Relaxed structures: LiH

Films of LiH with (110) faces were cut to different thicknesses. Each has the bulk's composition, and bare surfaces. The in-plane lattice was held at the bulk's, and all atoms relaxed.

The (110) surface of LiH (Fm-3m), 5.7 Å film, relaxed in PBE (VASP):
8
Lattice="3.9975 0 0 0 2.8267 0 0 0 17.2691" pbc="T T F"
H 0 1.413 6.551
Li 1.999 1.413 6.676
Li 0 0 7.805
H 1.999 0 7.888
H 0 1.413 9.382
Li 1.999 1.413 9.465
Li 0 0 10.594
H 1.999 0 10.718

The (110) surface of LiH (Fm-3m), 8.5 Å film, relaxed in PBE (VASP):
12
Lattice="3.9975 0 0 0 2.8267 0 0 0 20.1152" pbc="T T F"
H 0 1.413 6.555
Li 1.999 1.413 6.668
Li 0 0 7.839
H 1.999 0 7.899
H 0 1.413 9.361
Li 1.999 1.413 9.396
Li 0 0 10.719
H 1.999 0 10.754
H 0 1.413 12.216
Li 1.999 1.413 12.276
Li 0 0 13.447
H 1.999 0 13.56

The (110) surface of LiH (Fm-3m), 11.4 Å film, relaxed in PBE (VASP):
16
Lattice="3.9975 0 0 0 2.8267 0 0 0 22.9613" pbc="T T F"
H 0 1.413 6.56
Li 1.999 1.413 6.671
Li 0 0 7.85
H 1.999 0 7.906
H 0 1.413 9.364
Li 1.999 1.413 9.389
Li 0 0 10.752
H 1.999 0 10.766
H 0 1.413 12.195
Li 1.999 1.413 12.21
Li 0 0 13.572
H 1.999 0 13.598
H 0 1.413 15.055
Li 1.999 1.413 15.111
Li 0 0 16.29
H 1.999 0 16.402

The (110) surface of LiH (Fm-3m), 14.2 Å film, relaxed in PBE (VASP):
20
Lattice="3.9975 0 0 0 2.8267 0 0 0 25.8074" pbc="T T F"
H 0 1.413 6.568
Li 1.999 1.413 6.678
Li 0 0 7.859
H 1.999 0 7.914
H 0 1.413 9.37
Li 1.999 1.413 9.394
Li 0 0 10.764
H 1.999 0 10.774
H 0 1.413 12.198
Li 1.999 1.413 12.204
Li 0 0 13.604
H 1.999 0 13.61
H 0 1.413 15.033
Li 1.999 1.413 15.044
Li 0 0 16.413
H 1.999 0 16.437
H 0 1.413 17.894
Li 1.999 1.413 17.948
Li 0 0 19.13
H 1.999 0 19.239
